SiMoO5 (Amm2)

SiMoO5 was derived from GeWO5 (Pm; itself made from Ta2O5 by substitution) by replacing Ge by Sn, then replacing W by Mo, then replacing Sn by Si.

The DFT code relaxed the cell in PBEsol, with the DFT code's soft PAW datasets, plane waves to 420 eV, Gaussian smearing of 0.1 eV. A copy was also relaxed with the machine-learned potential PET-OMAD-S.

Computing times, on virtual CPUs of a shared Intel Xeon (Granite Rapids) server
Method | k-points | One run
PBEsol | 11×11×11 | 3 min on 1 CPU
r2SCAN | 11×11×11 | 5 min on 2 CPUs
HSE06 | 6×6×6 | 7.4 min on 1 CPU
PET-OMAD-S | n/a | under 1 s on 1 CPU
One run is the wall time to compute the 7-atom cell from scratch, at fixed geometry with those k-points, plus any analysis of its bands, orbitals and charges, which differs between methods.

A machine-learned potential finds that this structure, once disturbed, distorts and gains at least 8 meV per atom. The density of states is a broadened average over interpolated bands, and can be 20% or more from the value at the Fermi level itself.

The crystal is orthorhombic (Amm2). Its primitive cell in POSCAR format:
SiMoO5
1.0
3.62 0 -0.0284
0 3.6277 0
-1.7631 0 6.0065
O Si Mo
5 1 1
Direct
0.6519 0.5 0.8037
0.3507 0.5 0.2014
0.1782 0 0.8563
0.8072 0 0.1144
0.5048 0 0.5096
0.6509 0 0.8019
0.3563 0 0.2127

Formation energy (eV/atom): PBEsol gives −2.020
Volume per atom (Å³): PBEsol gives 11.24, PET-OMAD-S gives 11.30
Bulk modulus (GPa): PET-OMAD-S gives 219
Density of states at E_F (states/eV per atom): PBEsol gives 0.17
Highest phonon at Γ (cm⁻¹): PBEsol gives 897, PET-OMAD-S gives 863

It has no band gap in PBEsol, and the states at the Fermi level are mainly O p.

At 0 K, PBEsol finds no imaginary vibration at the zone centre, though PET-OMAD-S finds it unstable, with imaginary vibration in a supercell of 56 atoms (down to 95i cm⁻¹).